Relaxed structures: In4Ga4SeTe7

One point defect at a time was put into In4Ga4SeTe7: Ga vacancy (site 1 of 4); In-on-Ga antisite (site 2 of 4); Se-on-Ga antisite (site 3 of 4). The perfect cell has 32 atoms. Its lattice was held, and the atoms relaxed.

In4Ga4SeTe7 (Pm), relaxed in r2SCAN+D3(BJ):
{"group": "Pm", "cell": {"a": 7.178, "b": 4.153, "c": 17.418, "beta": 90.02}, "sites": [["Ga", "1a", 0.1646, 0, 0.3253], ["Ga", "1a", 0.833, 0, 0.8294], ["Ga", "1b", 0.3348, 0.5, 0.8299], ["Ga", "1b", 0.6687, 0.5, 0.3247], ["In", "1a", 0.1585, 0, 0.1757], ["In", "1a", 0.8331, 0, 0.6799], ["In", "1b", 0.3344, 0.5, 0.6803], ["In", "1b", 0.6728, 0.5, 0.1746], ["Se", "1a", 0.8324, 0, 0.1047], ["Te", "1a", 0.1665, 0, 0.8995], ["Te", "1a", 0.1675, 0, 0.5963], ["Te", "1a", 0.8323, 0, 0.3963], ["Te", "1b", 0.3319, 0.5, 0.093], ["Te", "1b", 0.3339, 0.5, 0.3944], ["Te", "1b", 0.6671, 0.5, 0.5956], ["Te", "1b", 0.6685, 0.5, 0.9005]]}

In4Ga4SeTe7 (Pm), relaxed in rVV10:
{"group": "Pm", "cell": {"a": 7.343, "b": 4.251, "c": 17.277, "beta": 90.01}, "sites": [["Ga", "1a", 0.1642, 0, 0.3275], ["Ga", "1a", 0.8328, 0, 0.8317], ["Ga", "1b", 0.3348, 0.5, 0.8321], ["Ga", "1b", 0.6692, 0.5, 0.3266], ["In", "1a", 0.1579, 0, 0.1736], ["In", "1a", 0.8329, 0, 0.6778], ["In", "1b", 0.3344, 0.5, 0.6781], ["In", "1b", 0.6737, 0.5, 0.1719], ["Se", "1a", 0.8328, 0, 0.0998], ["Te", "1a", 0.1662, 0, 0.9036], ["Te", "1a", 0.1673, 0, 0.5924], ["Te", "1a", 0.8321, 0, 0.4005], ["Te", "1b", 0.3317, 0.5, 0.0895], ["Te", "1b", 0.3341, 0.5, 0.3983], ["Te", "1b", 0.6673, 0.5, 0.5917], ["Te", "1b", 0.6686, 0.5, 0.9049]]}

A neutral Ga vacancy (site 1 of 4) in In4Ga4SeTe7 (Pm), 32-atom cell, relaxed in r2SCAN+D3(BJ):
31
Lattice="-7.1781 4.1527 -0.0011 7.1781 4.1527 0.0011 -0.0021 -4.1527 -17.4184" pbc="T T T"
Te -2.34 -2.067 -15.887
Te -2.34 2.067 -15.887
Se -5.939 0 -15.667
Se 1.244 0 -15.664
In -4.784 2.076 -14.455
In 2.394 2.077 -14.454
In -1.096 0 -14.424
In -1.109 4.153 -14.437
Ga -1.146 0 -11.809
Ga -4.768 2.073 -11.829
Ga 2.41 2.08 -11.828
Ga -1.148 4.153 -11.818
Te 1.245 0 -10.569
Te -2.367 2.077 -10.611
Te 4.811 2.076 -10.61
Te 1.238 4.153 -10.569
Te -1.322 0 -7.178
Te -1.432 4.153 -7.216
Te -5.231 1.739 -6.409
Te 1.947 2.414 -6.408
In -2.508 2.092 -5.73
In 4.67 2.06 -5.728
In 0.949 0 -5.492
In 1.478 4.153 -3.97
Ga -2.302 2.078 -3.119
Ga -2.302 6.228 -3.119
Ga -5.921 4.153 -2.91
Te -0.892 4.153 -2.246
Te 2.492 2.134 -1.959
Te 2.492 6.171 -1.959
Te 5.99 4.153 -1.804

A neutral Ga vacancy (site 1 of 4) in In4Ga4SeTe7 (Pm), 32-atom cell, relaxed in rVV10:
31
Lattice="-7.3432 4.2506 -0.0007 7.3432 4.2506 0.0007 -0.0013 -4.2506 -17.2766" pbc="T T T"
Te -2.388 -2.113 -15.826
Te -2.388 2.113 -15.826
Se -6.069 0 -15.619
Se 1.28 0 -15.619
In -4.892 2.125 -14.377
In 2.451 2.125 -14.376
In -1.126 4.251 -14.363
In -1.109 0 -14.344
Ga -1.165 0 -11.671
Ga -4.878 2.124 -11.689
Ga 2.465 2.126 -11.689
Ga -1.165 4.251 -11.686
Te 1.278 0 -10.393
Te -2.416 2.129 -10.449
Te 4.927 2.122 -10.449
Te 1.274 4.251 -10.397
Te -1.361 0 -7.177
Te -1.408 4.251 -7.208
Te -5.348 1.782 -6.464
Te 1.995 2.468 -6.463
In -2.577 2.148 -5.723
In 4.766 2.102 -5.722
In 1.001 0 -5.507
In 1.494 4.251 -3.919
Ga -2.376 2.141 -3.054
Ga -2.376 6.36 -3.054
Ga -6.064 4.251 -2.862
Te -0.928 4.251 -2.135
Te 2.527 2.184 -1.864
Te 2.527 6.317 -1.864
Te 6.115 4.251 -1.734

A neutral In-on-Ga antisite (site 2 of 4) in In4Ga4SeTe7 (Pm), 32-atom cell, relaxed in r2SCAN+D3(BJ):
32
Lattice="-7.1781 4.1527 -0.0011 7.1781 4.1527 0.0011 -0.0021 -4.1527 -17.4184" pbc="T T T"
Te -2.345 2.076 -15.86
Te -2.387 -2.076 -15.759
Se -6.007 -0.04 -15.667
Se 1.171 0.04 -15.666
In 2.333 -2.076 -14.565
In 2.323 2.076 -14.374
In -1.135 0.019 -14.349
In -1.135 4.134 -14.349
In -4.808 2.076 -11.818
Ga -1.168 0.027 -11.736
Ga 2.343 2.076 -11.75
Ga -1.168 4.126 -11.736
Te 4.778 2.076 -10.581
Te -2.322 2.076 -10.47
Te 1.161 0.072 -10.435
Te 1.161 4.081 -10.435
Te -1.201 -0.006 -7.02
Te -4.788 2.076 -7.043
Te 2.399 2.076 -7.027
Te -1.201 4.158 -7.02
In 1.202 -0.002 -5.568
In -2.399 2.076 -5.567
In 1.202 4.154 -5.568
In 4.782 2.076 -5.546
Ga 1.203 -0.003 -2.965
Ga -2.401 2.076 -2.965
Ga 1.203 4.156 -2.965
Ga 4.782 2.076 -2.946
Te 2.381 2.076 -1.728
Te -1.191 4.146 -1.745
Te 5.987 4.159 -1.744
Te 2.387 6.229 -1.725

A neutral In-on-Ga antisite (site 2 of 4) in In4Ga4SeTe7 (Pm), 32-atom cell, relaxed in rVV10:
32
Lattice="-7.3432 4.2506 -0.0007 7.3432 4.2506 0.0007 -0.0013 -4.2506 -17.2766" pbc="T T T"
Te -2.4 2.125 -15.782
Te -2.44 -2.125 -15.699
Se -6.146 -0.038 -15.617
Se 1.197 0.038 -15.617
In 2.379 -2.125 -14.484
In -1.158 0.014 -14.269
In 2.375 2.125 -14.305
In -1.158 4.237 -14.269
In -4.919 2.125 -11.683
Ga -1.193 0.021 -11.603
Ga 2.402 2.125 -11.624
Ga -1.193 4.23 -11.603
Te 4.888 2.125 -10.42
Te 1.191 0.074 -10.282
Te -2.374 2.125 -10.323
Te 1.191 4.177 -10.282
Te -4.9 2.125 -7.055
Te -1.229 -0.007 -7.03
Te 2.455 2.125 -7.035
Te -1.229 4.258 -7.03
In 1.23 -0.002 -5.56
In -2.455 2.125 -5.562
In 1.23 4.253 -5.56
In 4.893 2.125 -5.537
Ga -2.457 2.125 -2.904
Ga 4.893 2.125 -2.883
Ga -6.112 4.247 -2.903
Ga 1.231 4.254 -2.902
Te -1.217 4.243 -1.661
Te 6.126 4.258 -1.661
Te 2.435 2.125 -1.642
Te 2.44 6.376 -1.638

A neutral Se-on-Ga antisite (site 3 of 4) in In4Ga4SeTe7 (Pm), 32-atom cell, relaxed in r2SCAN+D3(BJ):
32
Lattice="-7.1781 4.1527 -0.0011 7.1781 4.1527 0.0011 -0.0021 -4.1527 -17.4184" pbc="T T T"
Te -2.363 -2.076 -15.826
Te -2.365 2.076 -15.802
Se -5.96 0.016 -15.569
Se 1.219 -0.016 -15.568
In -1.134 -0.009 -14.356
In -4.798 2.076 -14.356
In 2.373 2.076 -14.39
In -1.134 4.161 -14.356
Ga 2.404 2.076 -11.771
Ga -1.163 -0.003 -11.749
Ga -4.761 2.076 -11.749
Ga -1.163 4.155 -11.749
Te 1.229 0.001 -10.521
Te -2.361 2.076 -10.53
Te 4.798 2.076 -10.538
Te 1.229 4.151 -10.521
Te -1.078 -0.101 -7.071
Te -4.671 2.076 -7.053
Te -1.078 4.253 -7.071
Te 2.288 2.076 -7.028
In -2.188 2.076 -5.776
In 4.706 2.076 -5.644
In 1.281 -0.072 -5.491
In 1.281 4.225 -5.491
Se -2.261 2.076 -3.159
Ga 4.552 2.076 -3.066
Ga -6.003 4.012 -2.884
Ga 1.175 4.293 -2.883
Te 5.888 3.995 -1.847
Te -1.29 4.31 -1.848
Te 2.231 2.076 -1.739
Te 1.906 6.229 -1.294

A neutral Se-on-Ga antisite (site 3 of 4) in In4Ga4SeTe7 (Pm), 32-atom cell, relaxed in rVV10:
32
Lattice="-7.3432 4.2506 -0.0007 7.3432 4.2506 0.0007 -0.0013 -4.2506 -17.2766" pbc="T T T"
Te -2.423 -2.125 -15.781
Te -2.422 2.125 -15.737
Se -6.09 0.016 -15.523
Se 1.254 -0.016 -15.523
In -1.154 -0.014 -14.29
In -4.912 2.125 -14.277
In 2.43 2.125 -14.309
In -1.154 4.265 -14.29
Ga -1.186 -0.003 -11.628
Ga -4.874 2.125 -11.617
Ga 2.46 2.125 -11.636
Ga -1.186 4.254 -11.628
Te 1.255 0.001 -10.363
Te -2.412 2.125 -10.387
Te 4.915 2.125 -10.39
Te 1.255 4.25 -10.363
Te -1.157 -0.055 -7.063
Te -4.81 2.125 -7.076
Te 2.393 2.125 -7.064
Te -1.157 4.306 -7.063
In -2.323 2.125 -5.658
In 4.844 2.125 -5.61
In 1.287 -0.046 -5.539
In 1.287 4.297 -5.539
Se -2.443 2.125 -2.974
Ga 4.752 2.125 -2.97
Ga -6.123 4.176 -2.883
Ga 1.22 4.325 -2.882
Te 2.347 2.125 -1.651
Te 6.102 4.105 -1.708
Te -1.242 4.396 -1.709
Te 1.904 6.376 -1.296
